Computed properties of FeCoPd4Mn10 (C2/m)

This crystal was built from CoPd2Ni5 (Immm) by replacing 50% of the Co by Fe in an ordered pattern, then replacing Ni by Mn.

Structure relaxed by PBEsol in a DFT program. Relaxed separately: the machine-learned potential PET-OMat-S.

Computing times, on virtual CPUs of a shared AMD EPYC server
Method | k-points | One run
PBEsol | 7×6×6 | 2.9 min on 2 CPUs
r2SCAN | 7×6×6 | 98 s on 4 CPUs
PET-OMat-S | n/a | under 1 s on 1 CPU
One run is the wall time to compute the 16-atom cell from scratch, at fixed geometry with those k-points, plus any analysis of its bands, orbitals and charges, which differs between methods.

The formation energy's elemental references include antiferromagnetic fcc Mn. The spins were started parallel, and another order may lie lower.

The crystal is monoclinic (C2/m). Its primitive cell in POSCAR format:
FeCoPd4Mn10
1.0
0 -5.1359 0.0099
0 2.5622 -4.9517
7.5384 -1.2811 2.4759
Fe Co Mn Pd
1 1 10 4
Direct
0 0 0
0.5 0 0
0.7497 0.4989 0
0.2503 0.5011 0
0.3742 0.3586 0.2185
0.8749 0.3583 0.2188
0.1251 0.6417 0.7812
0.6258 0.6414 0.7815
0.6258 0.8599 0.2185
0.1251 0.8606 0.2188
0.8749 0.1394 0.7812
0.3742 0.1401 0.7815
0.7504 0.7382 0.4743
0.2496 0.7361 0.4743
0.7504 0.2639 0.5257
0.2496 0.2618 0.5257

Property | Method and value
Formation energy (eV/atom) | PET-OMat-S gives 0.056
Volume per atom (Å³) | PET-OMat-S gives 13.31

The hybrid HSE06 in a DFT program has no result, as its electronic state failed the program's own checks. The hybrid HSE12s in a DFT program has no result, as its electronic state failed the program's own checks.

At 0 K, PET-OMat-S finds almost no stiffness against one strain. In PBEsol it is unstable against its elements.